Relaxed structures: Hf2S3Se

The amount of As in Hf2S3Se was varied, by putting it in place of one S atom (site 1 of 6) in cells of 48 and 12 atoms. In each cell the atoms and the lattice relaxed.

Hf2S3Se (P3m1), relaxed in r2SCAN+D3(BJ):
{"group": "P3m1", "cell": {"a": 3.66, "c": 23.851}, "sites": [["Hf", "1b", "1/3", "2/3", 0.001], ["Hf", "1b", "1/3", "2/3", 0.2465], ["Hf", "1b", "1/3", "2/3", 0.5021], ["Hf", "1b", "1/3", "2/3", 0.7566], ["S", "1a", 0, 0, 0.1868], ["S", "1a", 0, 0, 0.9413], ["S", "1c", "2/3", "1/3", 0.0606], ["S", "1c", "2/3", "1/3", 0.3061], ["S", "1c", "2/3", "1/3", 0.5607], ["S", "1c", "2/3", "1/3", 0.8152], ["Se", "1a", 0, 0, 0.4343], ["Se", "1a", 0, 0, 0.6888]]}

Hf2S3Se (P3m1), relaxed in rVV10:
{"group": "P3m1", "cell": {"a": 3.7, "c": 23.762}, "sites": [["Hf", "1b", "1/3", "2/3", 0.0011], ["Hf", "1b", "1/3", "2/3", 0.2462], ["Hf", "1b", "1/3", "2/3", 0.5022], ["Hf", "1b", "1/3", "2/3", 0.7572], ["S", "1a", 0, 0, 0.1856], ["S", "1a", 0, 0, 0.9405], ["S", "1c", "2/3", "1/3", 0.0617], ["S", "1c", "2/3", "1/3", 0.3068], ["S", "1c", "2/3", "1/3", 0.5617], ["S", "1c", "2/3", "1/3", 0.8166], ["Se", "1a", 0, 0, 0.4327], ["Se", "1a", 0, 0, 0.6877]]}

As substituting for S (site 1 of 6) in Hf2S3Se (P3m1), 4.17% As, spin-polarized, relaxed in r2SCAN+D3(BJ):
{"group": "P3m1", "cell": {"a": 7.33, "c": 23.763}, "sites": [["As", "1a", 0, 0, 0.1795], ["Hf", "1c", "2/3", "1/3", 0.0021], ["Hf", "1c", "2/3", "1/3", 0.2463], ["Hf", "1c", "2/3", "1/3", 0.5017], ["Hf", "1c", "2/3", "1/3", 0.7565], ["Hf", "3d", 0.1666, 0.3332, 0.5017], ["Hf", "3d", 0.1667, 0.3333, 0.7565], ["Hf", "3d", 0.1668, 0.3336, 0.0011], ["Hf", "3d", 0.1671, 0.3342, 0.2475], ["S", "1a", 0, 0, 0.9414], ["S", "1b", "1/3", "2/3", 0.0608], ["S", "1b", "1/3", "2/3", 0.3073], ["S", "1b", "1/3", "2/3", 0.5605], ["S", "1b", "1/3", "2/3", 0.8153], ["S", "3d", 0.332, 0.166, 0.0612], ["S", "3d", 0.3334, 0.1667, 0.8153], ["S", "3d", 0.3335, 0.1667, 0.5605], ["S", "3d", 0.3337, 0.1669, 0.3069], ["S", "3d", 0.5004, 0.0008, 0.1872], ["S", "3d", 0.5006, 0.0011, 0.9417], ["Se", "1a", 0, 0, 0.4339], ["Se", "1a", 0, 0, 0.6887], ["Se", "3d", 0, 0.5, 0.4338], ["Se", "3d", 0.0001, 0.5, 0.6886]]}

As substituting for S (site 1 of 6) in Hf2S3Se (P3m1), 4.17% As, spin-polarized, relaxed in rVV10:
{"group": "P3m1", "cell": {"a": 7.41, "c": 23.676}, "sites": [["As", "1a", 0, 0, 0.1777], ["Hf", "1c", "2/3", "1/3", 0.0021], ["Hf", "1c", "2/3", "1/3", 0.2463], ["Hf", "1c", "2/3", "1/3", 0.5019], ["Hf", "1c", "2/3", "1/3", 0.757], ["Hf", "3d", 0.1666, 0.3332, 0.502], ["Hf", "3d", 0.1666, 0.3333, 0.2477], ["Hf", "3d", 0.1667, 0.3333, 0.757], ["Hf", "3d", 0.1669, 0.3337, 0.0008], ["S", "1a", 0, 0, 0.9401], ["S", "1b", "1/3", "2/3", 0.0615], ["S", "1b", "1/3", "2/3", 0.3084], ["S", "1b", "1/3", "2/3", 0.5617], ["S", "1b", "1/3", "2/3", 0.8166], ["S", "3d", 0.3316, 0.1658, 0.0619], ["S", "3d", 0.3334, 0.1667, 0.8165], ["S", "3d", 0.3335, 0.1668, 0.5617], ["S", "3d", 0.3341, 0.1671, 0.3082], ["S", "3d", 0.5004, 0.0008, 0.1864], ["S", "3d", 0.5007, 0.0015, 0.9405], ["Se", "1a", 0, 0, 0.4326], ["Se", "1a", 0, 0, 0.6874], ["Se", "3d", 0, 0.5, 0.4324], ["Se", "3d", 0.0001, 0.5, 0.6874]]}

As substituting for S (site 1 of 6) in Hf2S3Se (P3m1), 16.7% As, relaxed in r2SCAN+D3(BJ):
12
Lattice="3.6322 0 0 -1.8161 3.1456 0 0 0 24.2763" pbc="T T T"
S 1.816 1.049 1.344
As 0 0 4.363
Hf 0 2.097 6.199
S 1.816 1.049 7.601
Se 0 0 10.628
Hf 0 2.097 12.256
S 1.816 1.049 13.666
Se 0 0 16.713
Hf 0 2.097 18.341
S 1.816 1.049 19.751
S 0 0 22.749
Hf 0 2.097 24.185

As substituting for S (site 1 of 6) in Hf2S3Se (P3m1), 16.7% As, relaxed in rVV10:
12
Lattice="3.6716 0 0 -1.8358 3.1797 0 0 0 24.2646" pbc="T T T"
S 1.836 1.06 1.349
As 0 0 4.328
Hf 0 2.12 6.213
S 1.836 1.06 7.63
Se 0 0 10.6
Hf 0 2.12 12.263
S 1.836 1.06 13.689
Se 0 0 16.678
Hf 0 2.12 18.341
S 1.836 1.06 19.766
S 0 0 22.704
Hf 0 2.12 24.157
